Relaxed structures from a DFT study of Sb on Ta's site in SrBi2Ta2O9 (Cmc21)

They can include metastable forms and reference structures, such as a clean host or a free molecule. Learned potentials proposed many of the starting structures, and made any amorphous part.

A periodic cell (Bi16O72SbSr8Ta15, charge +1, net moment 1 μB), relaxed in DD-RSH-CAM:
112
Lattice="0 0 -11.1166 0 11.1055 -5.5583 12.5713 -2.7764 0" pbc="T T T"
O 10.515 8.363 -15.486
O 1.685 8.365 -15.448
O 6.203 8.511 -15.122
O 8.671 4.506 -14.167
O 0.003 6.706 -14.126
O 3.892 7.321 -14.145
Ta 10.514 4.174 -14.031
Sr 12.56 6.945 -14.029
Ta 2.058 6.957 -14.028
Bi 5.007 3.932 -13.375
Bi 7.514 6.75 -13.418
Bi 5.006 9.511 -13.392
O 10.521 2.745 -12.716
O 1.682 2.752 -12.675
O 2.063 5.508 -12.731
O 10.889 5.526 -12.684
O 1.678 8.297 -12.677
O 10.525 8.303 -12.718
O 6.348 5.353 -12.353
O 6.205 2.569 -12.286
O 6.209 8.127 -12.346
O 8.685 1.009 -11.37
O 3.881 3.766 -11.363
O 8.674 6.538 -11.366
O 3.894 9.326 -11.365
Sr 12.56 -1.4 -11.263
O 0.007 4.395 -11.321
Ta 10.508 6.931 -11.251
Ta 2.058 9.735 -11.268
O 0.002 9.946 -11.335
Ta 10.512 1.382 -11.246
Ta 2.054 4.167 -11.248
Sr 0.001 6.939 -11.243
Bi 7.491 -1.205 -10.652
Bi 4.972 1.568 -10.614
Bi 7.539 4.427 -10.644
Bi 4.985 7.154 -10.628
O 2.068 5.605 -9.952
O 10.9 0.013 -9.896
O 2.138 0.073 -9.939
O 1.657 2.81 -9.884
O 10.522 2.801 -9.929
O 10.892 5.577 -9.906
O 1.68 8.379 -9.905
O 10.512 8.355 -9.937
O 6.338 0.2 -9.564
O 6.324 5.752 -9.583
O 6.218 8.492 -9.558
O 6.141 3.006 -9.521
O 0.052 1.119 -8.556
O 8.682 4.556 -8.6
O 0 6.742 -8.563
O 3.885 7.352 -8.592
Ta 10.493 -1.367 -8.473
O 8.678 -1.015 -8.544
Sb 2.002 1.428 -8.491
Sr 12.548 1.441 -8.486
O 3.885 1.86 -8.544
Ta 10.504 4.193 -8.469
Ta 2.045 6.984 -8.474
Sr 0.001 9.745 -8.471
Bi 7.506 6.73 -7.868
Bi 7.581 1.116 -7.827
Bi 5.068 3.826 -7.788
Bi 4.987 9.487 -7.838
O 2.091 -0.023 -7.173
O 10.529 2.751 -7.157
O 2.024 5.544 -7.18
O 10.546 8.31 -7.155
O 10.918 -0.018 -7.129
O 1.612 2.765 -7.118
O 10.9 5.542 -7.118
O 1.679 8.325 -7.111
O 6.365 -0.23 -6.765
O 6.302 5.317 -6.832
O 6.208 8.129 -6.777
O 6.26 2.518 -6.743
O 3.902 3.82 -5.973
O 8.69 0.991 -5.819
O 0.022 4.408 -5.757
O 8.672 6.579 -5.823
O 3.889 9.331 -5.819
Sr 0.002 1.368 -5.687
Ta 10.507 1.377 -5.692
Ta 2.012 4.17 -5.721
Sr 12.57 4.175 -5.695
Ta 10.494 6.934 -5.692
Ta 2.057 9.724 -5.676
O 0.015 9.956 -5.739
Bi 4.987 7.136 -5.05
Bi 7.547 -1.243 -5.048
Bi 5.051 1.506 -5.018
Bi 7.54 4.335 -5.014
O 2.067 0.044 -4.387
O 10.512 2.796 -4.381
O 2.093 5.591 -4.405
O 10.907 0.022 -4.349
O 1.744 2.821 -4.349
O 10.88 5.572 -4.346
O 6.356 0.153 -3.994
O 6.221 2.936 -3.978
O 6.334 5.736 -4.01
O 8.685 -1.016 -3.023
O 0.016 1.18 -3.01
O 3.915 1.733 -3.003
Ta 10.516 -1.368 -2.912
Ta 2.068 1.403 -2.905
Sr 0.009 4.175 -2.909
Bi 7.544 1.175 -2.245
O 2.054 -0.03 -1.605
O 10.901 -0.016 -1.563
O 6.331 -0.204 -1.204
